Mo2WPt6CuNi2 (Cmmm)

Mo2WPt6CuNi2 was modelled from WPt2Cu (P4/mmm) by replacing 66.7% of the W by Mo in an ordered pattern, then replacing 66.7% of the Cu by Ni in an ordered pattern.

How was it computed?
The geometry is from r2SCAN (our DFT code, 500 eV cutoff) under symmetry constraints. Values from the hybrid HSE06 (our DFT code) and the machine-learned potential MACE-MPA-0 follow a separate relaxation.

Computing times, on virtual CPUs of a shared AMD EPYC server
Method | k-points | One run
r2SCAN (our DFT code) | 8×8×4 | 1.8 min on 1 CPU
r2SCAN (VASP) | 8×8×4 | not given
r2SCAN+rVV10 (our DFT code) | 8×8×4 | 50 s on 2 CPUs
HSE06 (our DFT code) | 8×8×4 | 72 s on 12 CPUs
MACE-MPA-0 | n/a | under 1 s on 1 CPU
One run is the wall time to compute the 12-atom cell from scratch, at fixed geometry with those k-points, plus any analysis of its bands, orbitals and charges, which differs between methods.

The properties listed below are for a state with no moment on Ni. HSE06 tends to make a metal's bands too wide and its moments too large, so a GGA is often nearer to measurement. The density of states is a broadened average over interpolated bands, and can be 20% or more from the value at the Fermi level itself.

What does the calculation predict?
Property | r2SCAN | HSE06 | MACE-MPA-0
Formation energy (eV/atom) | −0.229 | −0.220 | −0.233
Volume per atom (Å³) | 14.16 | 14.05 | 14.58
Bulk modulus (GPa) | n/a | n/a | 226
Density of states within 0.4 eV of E_F (states/eV per atom) | 0.95 | 0.70 | n/a

It has no band gap in r2SCAN, and the states at the Fermi level are mainly Ni d and Pt d. It has none in HSE06 either.

What is known of its stability?
At 0 K, MACE-MPA-0 finds no imaginary vibration in a supercell of 48 atoms. Its r2SCAN energy of mixing from Mo2WPt6Cu3 and Mo2WPt6Ni3 in the Cmmm structure is +7 meV/atom.

Where are the atoms?
data_Mo2WPt6CuNi2
_symmetry_space_group_name_H-M 'Cmmm'
_symmetry_Int_Tables_number 65
_cell_length_a 3.871
_cell_length_b 11.619
_cell_length_c 7.556
_cell_angle_alpha 90
_cell_angle_beta 90
_cell_angle_gamma 90
loop_
_atom_site_label
_atom_site_fract_x
_atom_site_fract_y
_atom_site_fract_z
Ni1 0 0.3309 0.5
Cu1 0 0 0.5
Mo1 0 0.333 0
W1 0 0 0
Pt1 0 0.1675 0.2588
Pt2 0 0.5 0.2574